Ca2Cu4Ga3Si (P-4m2)

The starting structure is a calculated one from the Alexandria database (agm004520518).

How was it computed?
We optimised the atoms and lattice with plane-wave r2SCAN in our DFT code, keeping the symmetry. For comparison we relaxed it with PBEsol (our DFT code), the machine-learned potential PET-OMAD-S and the hybrid HSE06 (our DFT code).

Computing times, on virtual CPUs of a shared AMD EPYC server
Method | k-points | One run
r2SCAN (our DFT code) | 8×8×3 | 77 s on 1 CPU
r2SCAN (VASP) | 8×8×3 | not given
PBEsol (our DFT code) | 8×8×3 | 49 s on 1 CPU
r2SCAN+SOC (our DFT code) | 8×8×3 | 84 s on 2 CPUs
HSE12s (our DFT code) | 8×8×3 | 80 s on 6 CPUs
HSE06 (our DFT code) | 8×8×3 | 69 s on 6 CPUs
PET-OMAD-S | n/a | under 1 s on 1 CPU
One run is the wall time to compute the 10-atom cell from scratch, at fixed geometry with those k-points, plus any analysis of its bands, orbitals and charges, which differs between methods.

HSE06 tends to make a metal's bands too wide and its moments too large, so a GGA is often nearer to measurement. The density of states is a broadened average over interpolated bands, and can be 20% or more from the value at the Fermi level itself. The k-mesh alone can make changes of about 3% in the density of states, so its trend here is hardly resolved.

Where are the atoms?
The crystal is tetragonal (P-4m2). Its primitive cell in fractional coordinates:
a, b, c = 4.13, 4.13, 10.005 Å; α, β, γ = 90°, 90°, 90°
Si 0 0 0.5
Ca 0.5 0 0.2507
Ca 0 0.5 0.7493
Cu 0 0 0
Cu 0.5 0.5 0
Cu 0.5 0 0.6285
Cu 0 0.5 0.3715
Ga 0.5 0.5 0.5
Ga 0.5 0 0.8735
Ga 0 0.5 0.1265

What does the calculation predict?
Property | r2SCAN | PBEsol | PET-OMAD-S | HSE06
Formation energy (eV/atom) | −0.332 | −0.328 | −0.337 | −0.283
Bulk modulus (GPa) | n/a | 84 | 78 | 63
Density of states within 0.4 eV of E_F (states/eV per atom) | 0.38 | 0.40 | n/a | 0.34

What is known of its stability?
At 0 K, PBEsol finds no imaginary vibration at the zone centre.